Relaxed structures: Gd2MnAlO6

Hydrostatic pressure was applied to Gd2MnAlO6. The atoms and the lattice relaxed at each pressure.

Gd2MnAlO6 (R-3), at 4 GPa, spin-polarized, relaxed in PBE (VASP):
{"group": "R-3", "cell": {"a": 5.419, "c": 12.863}, "sites": [["Al", "3a", 0, 0, 0], ["Gd", "6c", 0, 0, 0.248], ["Mn", "3b", 0, 0, 0.5], ["O", "18f", 0.0106, 0.5854, 0.749]]}

Gd2MnAlO6 (R-3), at 8 GPa, spin-polarized, relaxed in PBE (VASP):
{"group": "R-3", "cell": {"a": 5.388, "c": 12.757}, "sites": [["Al", "3a", 0, 0, 0], ["Gd", "6c", 0, 0, 0.2484], ["Mn", "3b", 0, 0, 0.5], ["O", "18f", 0.0104, 0.5843, 0.749]]}

Gd2MnAlO6 (R-3), at 16 GPa, spin-polarized, relaxed in PBE (VASP):
{"group": "R-3", "cell": {"a": 5.331, "c": 12.573}, "sites": [["Al", "3a", 0, 0, 0], ["Gd", "6c", 0, 0, 0.2491], ["Mn", "3b", 0, 0, 0.5], ["O", "18f", 0.01, 0.5819, 0.7489]]}
